Relaxed structures: Cr4Rh4Ni5

Films of Cr4Rh4Ni5 with (110) faces were cut to different thicknesses. Each has the bulk's composition, and bare surfaces. Indices refer to the conventional cell of the ordered crystal (I4/m). The in-plane lattice was held at the bulk's, and all atoms relaxed.

Cr4Rh4Ni5 (I4/m), relaxed in r2SCAN:
{"group": "I4/m", "cell": {"a": 9.21, "c": 3.623}, "sites": [["Cr", "8h", 0.1603, 0.2318, 0], ["Ni", "2a", 0, 0, 0], ["Ni", "8h", 0.0406, 0.8172, 0.5], ["Rh", "8h", 0.0788, 0.6293, 0]]}

The (110) surface of Cr4Rh4Ni5 (I4/m), 6.5 Å film, spin-polarized, relaxed in r2SCAN:
13
Lattice="6.7597 0.0042 0 -0.9728 3.4894 0 0 0 18.8464" pbc="T T F"
Rh 4.47 1.246 6.456
Cr 0.05 1.894 7.018
Rh 2.432 2.558 7.465
Ni 4.924 3.253 7.938
Ni 1.441 0.402 8.492
Cr 3.94 1.098 8.838
Ni -0.486 1.745 9.423
Cr 1.847 2.395 10.008
Ni 4.346 3.092 10.355
Ni 0.863 0.241 10.909
Rh 3.355 0.935 11.382
Cr 5.736 1.599 11.828
Rh 1.317 2.247 12.39

The (110) surface of Cr4Rh4Ni5 (I4/m), 13.0 Å film, spin-polarized, relaxed in r2SCAN:
26
Lattice="6.7597 0.0042 0 -0.9728 3.4894 0 0 0 25.3285" pbc="T T F"
Rh 4.469 1.246 6.359
Cr 0.034 1.89 6.92
Rh 2.416 2.554 7.364
Ni 4.903 3.247 7.868
Ni 1.408 0.392 8.413
Cr 3.923 1.094 8.738
Ni 6.255 1.744 9.361
Cr 1.815 2.386 9.864
Ni 4.349 3.093 10.289
Ni 0.876 0.244 10.846
Rh 3.352 0.935 11.28
Cr 5.765 1.607 11.781
Rh 1.349 2.256 12.429
Rh 3.952 2.982 12.9
Cr 0.508 0.142 13.547
Rh 2.921 0.814 14.049
Ni 5.397 1.505 14.483
Ni 0.951 2.145 15.04
Cr 3.485 2.852 15.464
Ni 0.019 0.005 15.968
Cr 2.35 0.655 16.59
Ni 4.866 1.356 16.916
Ni 0.398 1.991 17.46
Rh 2.884 2.684 17.965
Cr 5.267 3.349 18.409
Rh 1.804 0.503 18.97

The (110) surface of Cr4Rh4Ni5 (I4/m), 19.4 Å film, spin-polarized, relaxed in r2SCAN:
39
Lattice="6.7597 0.0042 0 -0.9728 3.4894 0 0 0 31.8106" pbc="T T F"
Rh 4.434 1.236 6.262
Cr -0.001 1.88 6.821
Rh 2.381 2.544 7.266
Ni 4.868 3.237 7.77
Ni 1.374 0.383 8.313
Cr 3.888 1.084 8.643
Ni 6.222 1.735 9.262
Cr 1.784 2.378 9.763
Ni 4.318 3.084 10.189
Ni 0.846 0.236 10.745
Rh 3.318 0.925 11.181
Cr 5.734 1.599 11.68
Rh 1.313 2.246 12.337
Rh 3.922 2.974 12.796
Cr 0.473 0.132 13.455
Rh 2.892 0.806 13.95
Ni 5.361 1.495 14.41
Ni 0.909 2.134 14.96
Cr 3.465 2.846 15.364
Ni 0 0 15.905
Cr 2.322 0.647 16.446
Ni 4.878 1.36 16.851
Ni 0.426 1.999 17.401
Rh 2.894 2.687 17.861
Cr 5.313 3.362 18.355
Rh 1.865 0.52 19.014
Rh 4.474 1.247 19.474
Cr 0.052 1.895 20.13
Rh 2.469 2.569 20.63
Ni 4.941 3.258 21.066
Ni 1.469 0.409 21.622
Cr 4.003 1.116 22.047
Ni -0.435 1.759 22.549
Cr 1.899 2.41 23.167
Ni 4.413 3.111 23.498
Ni 0.919 0.256 24.04
Rh 3.406 0.949 24.545
Cr 5.788 1.614 24.989
Rh 1.353 2.257 25.549
